Relaxed structures: HfMg5

In HfMg5, a fraction x of the Hf atoms was replaced by Zr. Every composition used one cell of 12 atoms with 2 of these sites, and the atoms and the lattice relaxed.

HfZrMg10 (C2/m), relaxed in r2SCAN (our DFT code) (doubtful: the k-mesh, or the interpolation on it, may be too coarse):
{"group": "C2/m", "cell": {"a": 9.047, "b": 9.197, "c": 6.748, "beta": 109.54}, "sites": [["Hf", "2b", 0, 0.5, 0], ["Mg", "4e", 0.25, 0.25, 0], ["Mg", "4i", 0.1645, 0.5, 0.6601], ["Mg", "4i", 0.1655, 0, 0.6591], ["Mg", "8j", 0.081, 0.2505, 0.323], ["Zr", "2a", 0, 0, 0]]}

HfZrMg10 (C2/m), relaxed in PBEsol (our DFT code) (doubtful: the k-mesh, or the interpolation on it, may be too coarse):
{"group": "C2/m", "cell": {"a": 8.92, "b": 9.133, "c": 6.789, "beta": 109.14}, "sites": [["Hf", "2b", 0, 0.5, 0], ["Mg", "4e", 0.25, 0.25, 0], ["Mg", "4i", 0.1653, 0.5, 0.6628], ["Mg", "4i", 0.166, 0, 0.6621], ["Mg", "8j", 0.0806, 0.2503, 0.3213], ["Zr", "2a", 0, 0, 0]]}

HfZrMg10 (C2/m), relaxed in optB86b-vdW (VASP) (doubtful: the k-mesh, or the interpolation on it, may be too coarse):
{"group": "C2/m", "cell": {"a": 8.945, "b": 9.151, "c": 6.807, "beta": 109.15}, "sites": [["Hf", "2b", 0, 0.5, 0], ["Mg", "4e", 0.25, 0.25, 0], ["Mg", "4i", 0.1652, 0.5, 0.6621], ["Mg", "4i", 0.1659, 0, 0.6616], ["Mg", "8j", 0.0807, 0.2503, 0.3217], ["Zr", "2a", 0, 0, 0]]}

HfZrMg10 (C2/m), relaxed in SCAN+rVV10 (VASP) (doubtful: the k-mesh, or the interpolation on it, may be too coarse):
{"group": "C2/m", "cell": {"a": 8.931, "b": 9.15, "c": 6.766, "beta": 109.22}, "sites": [["Hf", "2b", 0, 0.5, 0], ["Mg", "4e", 0.25, 0.25, 0], ["Mg", "4i", 0.1649, 0.5, 0.6627], ["Mg", "4i", 0.1663, 0, 0.6613], ["Mg", "8j", 0.0805, 0.2507, 0.3209], ["Zr", "2a", 0, 0, 0]]}

HfZrMg10 (C2/m), relaxed in r2SCAN+rVV10 (VASP) (doubtful: the k-mesh, or the interpolation on it, may be too coarse):
{"group": "C2/m", "cell": {"a": 9.032, "b": 9.169, "c": 6.709, "beta": 109.62}, "sites": [["Hf", "2b", 0, 0.5, 0], ["Mg", "4e", 0.25, 0.25, 0], ["Mg", "4i", 0.1643, 0.5, 0.6595], ["Mg", "4i", 0.1653, 0, 0.6585], ["Mg", "8j", 0.0811, 0.2506, 0.3235], ["Zr", "2a", 0, 0, 0]]}

HfZrMg10 (C2/m), relaxed in HSE06 (our DFT code) (doubtful: the k-mesh, or the interpolation on it, may be too coarse):
{"group": "C2/m", "cell": {"a": 9.088, "b": 9.223, "c": 6.74, "beta": 109.66}, "sites": [["Hf", "2b", 0, 0.5, 0], ["Mg", "4e", 0.25, 0.25, 0], ["Mg", "4i", 0.1647, 0.5, 0.6597], ["Mg", "4i", 0.1652, 0, 0.6597], ["Mg", "8j", 0.0806, 0.2501, 0.3208], ["Zr", "2a", 0, 0, 0]]}
